Crystal record: MgBe3P2N6 (P1)

MgBe3P2N6 was derived from Mg2PN3 (Cmc21) by replacing 75% of the Mg by Be in an ordered pattern.

We optimised the atoms and lattice with plane-wave r2SCAN in VASP. We then ran the hybrid HSE06 (Quantum ESPRESSO) on the result.

Computing times, on virtual CPUs of a shared Intel Xeon server
Method | k-points | One run
r2SCAN (VASP) | 5×5×5 | not given
TASK (GPAW) | 5×5×5 | 12 min on 2 CPUs
sX-LDA (VASP) | 3×3×3 | not given
HSE06 (Quantum ESPRESSO) | 3×3×3 | not given
HSE06+BSE (VASP) | 6×6×7 | not given
One run is the wall time to compute the 12-atom cell from scratch, at fixed geometry with those k-points, plus any analysis of its bands, orbitals and charges, which differs between methods. The time of a method with +BSE in its name includes its semilocal bands and screening, but not the run whose gap it borrows.

The HSE06 k-mesh misses a band edge, which was reached by a step of 0.25 eV along the r2SCAN bands. The formation energy's elemental references include orthorhombic P. The thermal expansion is from quasi-harmonic theory to first order, for the perfect crystal. Against 74 measured crystals, r2SCAN's mean coefficient was typically 10% off, and one time in ten 30% or more. PBEsol's was no worse, at 9% and 21%. The phonons were computed in supercells, with k-meshes of their own. The learned potential's expansion is only a rough guide: typically 10% off PBEsol's, and at times a third or more.

Band gap (eV): r2SCAN gives 5.42, HSE06 gives 6.25
Formation energy (eV/atom): r2SCAN gives −1.177
Volume per atom (Å³): r2SCAN gives 8.51
Mean linear thermal expansion coefficient at 300 K (10⁻⁶/K): r2SCAN gives 4.33

In r2SCAN the gap is indirect; the valence edge is mainly N p; the conduction edge is mainly P p, Be p and N s. Excitons were added by the Bethe-Salpeter equation (HSE06+BSE, in VASP), on PBEsol bands moved rigidly to the gap of HSE06. In tests, such excitons' binding energies lay up to 35% above those of published calculations. The ions are held still. In a polar crystal their screening weakens the real binding, at times severalfold if it is well under 1 eV. The equation's k-mesh and limited bands can put its refractive index 5% off, or 10% near the absorption edge. HSE06's gap is often 1 to 3 eV too narrow in a wide-gap crystal, and about 1 eV in a thin film, which puts the excitons too low by as much, and an index up to 15% too high. In HSE06+BSE, the lowest direct exciton's binding energy is 0.43 eV, the lowest bright exciton's energy is 6.16 eV and the mean refractive index at 589 nm is 2.16. The binding energy counts from the smallest direct gap, and that exciton is bright.

At 0 K, r2SCAN finds no imaginary vibration at the zone centre. Its r2SCAN energy of mixing from Mg2PN3 and Be2PN3 in the Cmc21 structure is +38 meV/atom.

Triclinic, P1 (No. 1), with a = 4.610 Å, b = 5.051 Å, c = 5.060 Å, α = 119.9°, β = 90.0°, γ = 90.4°
N (0.119, 0.644, 0.641), (0.618, 0.392, 0.345), (0.595, 0.614, 0.940), (0.092, 0.337, 0.020), (0.595, 0.989, 0.716), (0.040, 0.024, 0.333)
Be (0.963, 0.656, 0.998), (0.468, 0.328, 0.992), (0.962, 0.020, 0.684)
Mg (0.492, 0.990, 0.332)
P (0.488, 0.670, 0.674), (0.979, 0.336, 0.323)